Crystal record: TaW7 (Immm)

TaW7 was modelled from TaMo7 (Immm) by replacing Mo by W.

How was it computed?
Structure relaxed by r2SCAN in our DFT code. Also run on that structure: the hybrid HISS (our DFT code). Relaxed separately: PBEsol (our DFT code) and the machine-learned potential PET-MAD-S 1.6.

Computing times, on virtual CPUs of a shared AMD EPYC server
Method | k-points | One run
r2SCAN (our DFT code) | 13×13×13 | 2 min on 2 CPUs
r2SCAN (VASP) | 13×13×13 | not given
PBEsol (our DFT code) | 13×13×13 | 64 s on 2 CPUs
HISS (our DFT code) | 11×11×11 | 52 s on 16 CPUs
HSE06 (our DFT code) | 11×11×11 | 58 s on 16 CPUs
PET-MAD-S 1.6 | n/a | under 1 s on 1 CPU
One run is the wall time to compute the 8-atom cell from scratch, at fixed geometry with those k-points, plus any analysis of its bands, orbitals and charges, which differs between methods.

HISS tends to make a metal's bands too wide and its moments too large, so a GGA is often nearer to measurement. HISS is a doubly range-separated hybrid on PBE, with exact exchange only at middle range. The density of states is a broadened average over interpolated bands, and can be 20% or more from the value at the Fermi level itself.

Where are the atoms?
The crystal is orthorhombic (Immm). Its primitive cell in extended XYZ format, in Å:
8
Lattice="-3.183 0 0 0 4.4999 0 1.5915 -2.25 -9.0053" pbc="T T T"
W -1.591 2.25 0
W -1.591 2.25 -4.508
W 0 0 -4.497
W 0 2.25 -6.711
W -1.591 0 -2.294
W 0 2.25 -2.257
W -1.591 0 -6.748
Ta 0 0 0

What is known of its stability?
At 0 K, PBEsol finds no imaginary vibration at the zone centre.

What does the calculation predict?
Property | Method and value
Formation energy (eV/atom) | r2SCAN gives −0.055, PBEsol gives −0.053, PET-MAD-S 1.6 gives −0.037
Volume per atom (Å³) | r2SCAN gives 16.12, PBEsol gives 15.89, PET-MAD-S 1.6 gives 16.16
Bulk modulus (GPa) | PET-MAD-S 1.6 gives 222
Density of states at E_F (states/eV per atom) | r2SCAN gives 0.34, PBEsol gives 0.38, HISS gives 0.23
Highest phonon at Γ (cm⁻¹) | PBEsol gives 222, PET-MAD-S 1.6 gives 198

It has no band gap in r2SCAN, and the states at the Fermi level are mainly W d. It has none in HISS or HSE06 either. The force field EAM disagrees on the bulk modulus, giving 293 GPa.